Relaxed structures: SnSi7

One point defect at a time was put into SnSi7: Si vacancy (site 3 of 7); Si vacancy (site 7 of 7); Sn vacancy. The perfect cell has 32 atoms. Its lattice was held, and the atoms relaxed.

A neutral Si vacancy (site 3 of 7) in SnSi7 (P3m1), 32-atom cell, relaxed in PBEsol (VASP):
{"group": "P3m1", "cell": {"a": 7.828, "c": 13.005}, "sites": [["Si", "1a", 0, 0, 0.2716], ["Si", "1a", 0, 0, 0.4523], ["Si", "1a", 0, 0, 0.9455], ["Si", "1c", "2/3", "1/3", 0.0318], ["Si", "1c", "2/3", "1/3", 0.2145], ["Si", "1c", "2/3", "1/3", 0.7339], ["Si", "3d", 0.0015, 0.5008, 0.7903], ["Si", "3d", 0.0017, 0.5008, 0.2705], ["Si", "3d", 0.0051, 0.5026, 0.4523], ["Si", "3d", 0.1572, 0.3144, 0.7449], ["Si", "3d", 0.1626, 0.3251, 0.0248], ["Si", "3d", 0.1654, 0.3308, 0.2093], ["Si", "3d", 0.5002, 0.0004, 0.9724], ["Sn", "1c", "2/3", "1/3", 0.5337], ["Sn", "3d", 0.1657, 0.3315, 0.5442]]}

A neutral Si vacancy (site 7 of 7) in SnSi7 (P3m1), 32-atom cell, relaxed in PBEsol (VASP):
{"group": "P3m1", "cell": {"a": 7.828, "c": 13.005}, "sites": [["Si", "1a", 0, 0, 0.2726], ["Si", "1a", 0, 0, 0.4529], ["Si", "1a", 0, 0, 0.7901], ["Si", "1a", 0, 0, 0.973], ["Si", "1c", "2/3", "1/3", 0.1825], ["Si", "1c", "2/3", "1/3", 0.7382], ["Si", "3d", 0.0009, 0.5004, 0.9787], ["Si", "3d", 0.0017, 0.5008, 0.7964], ["Si", "3d", 0.1657, 0.3315, 0.0344], ["Si", "3d", 0.1672, 0.3343, 0.2158], ["Si", "3d", 0.1674, 0.3347, 0.7346], ["Si", "3d", 0.5024, 0.0048, 0.4474], ["Si", "3d", 0.5061, 0.0122, 0.2655], ["Sn", "1c", "2/3", "1/3", 0.5387], ["Sn", "3d", 0.1684, 0.3368, 0.5341]]}

A neutral Sn vacancy in SnSi7 (P3m1), 32-atom cell, relaxed in PBEsol (VASP):
{"group": "P3m1", "cell": {"a": 7.828, "c": 13.005}, "sites": [["Si", "1a", 0, 0, 0.0267], ["Si", "1a", 0, 0, 0.2079], ["Si", "1a", 0, 0, 0.7143], ["Si", "1b", "1/3", "2/3", 0.2712], ["Si", "1b", "1/3", "2/3", 0.451], ["Si", "1b", "1/3", "2/3", 0.7886], ["Si", "1b", "1/3", "2/3", 0.9743], ["Si", "3d", 0.2275, 0.1137, 0.461], ["Si", "3d", 0.3235, 0.1618, 0.2806], ["Si", "3d", 0.3271, 0.1636, 0.7855], ["Si", "3d", 0.3338, 0.1669, 0.9706], ["Si", "3d", 0.5008, 0.0015, 0.7307], ["Si", "3d", 0.5009, 0.0017, 0.0336], ["Si", "3d", 0.5024, 0.0047, 0.2195], ["Sn", "3d", 0.5094, 0.0188, 0.5289]]}
